Crystal record: AlVCl4I2 (C2/m)

AlVCl4I2 was modelled from VCl2I (Cmcm) by replacing 50% of the V by Cr in an ordered pattern, then replacing Cr by Al.

r2SCAN+rVV10: meta-GGA DFT (our DFT code), gave the structure
HSE06: hybrid DFT (our DFT code), at the r2SCAN+rVV10 geometry

Computing times, on virtual CPUs of a shared Intel Xeon server
Method | k-points | One run
r2SCAN+rVV10 (our DFT code) | 6×6×6 | 2.9 min on 4 CPUs
r2SCAN+rVV10 (VASP) | 6×6×6 | not given
CAM-B3LYP (our DFT code) | 4×4×3 | 2.5 min on 2 CPUs
HSE06 (our DFT code) | 6×6×6 | 1.7 min on 12 CPUs
One run is the wall time to compute the 8-atom cell from scratch, at fixed geometry with those k-points, plus any analysis of its bands, orbitals and charges, which differs between methods.

Spin-orbit coupling is left out of the properties listed below, though the crystal holds I. The formation energy's elemental references include the I2 molecule. Bulk AlVCl4I2 was computed with parallel spins. At its relaxed geometry under rVV10, the lower of two antiparallel starts ends within 15 meV per magnetic atom, so the true order is left open.

Property | Method and value
Band gap (eV) | r2SCAN+rVV10 gives 0.67, HSE06 gives 2.32
Formation energy (eV/atom) | r2SCAN+rVV10 gives −1.460
Spin moment per atom (μB) | r2SCAN+rVV10 gives 0.25, HSE06 gives 0.25
Volume per atom (Å³) | r2SCAN+rVV10 gives 28.86

In r2SCAN+rVV10 the valence edge is mainly V d; the conduction edge is mainly V d. CAM-B3LYP typically makes a semiconductor's gap 2.5 eV too wide. The hybrid CAM-B3LYP in our DFT code disagrees on the band gap, giving 5.43 eV. PBEsol+DMFT in the program w2dynamics has no result, as its self-consistent loop didn't settle.

At 0 K, rVV10 in our DFT code finds no imaginary vibration at the zone centre.

data_AlVCl4I2
_symmetry_space_group_name_H-M 'C2/m'
_symmetry_Int_Tables_number 12
_cell_length_a 6.896
_cell_length_b 10.899
_cell_length_c 6.145
_cell_angle_alpha 90
_cell_angle_beta 90.96
_cell_angle_gamma 90
loop_
_atom_site_label
_atom_site_fract_x
_atom_site_fract_y
_atom_site_fract_z
Cl1 0.1204 0.1457 0.24
Al1 0 0 0
V1 0 0 0.5
I1 0.6705 0 0.2527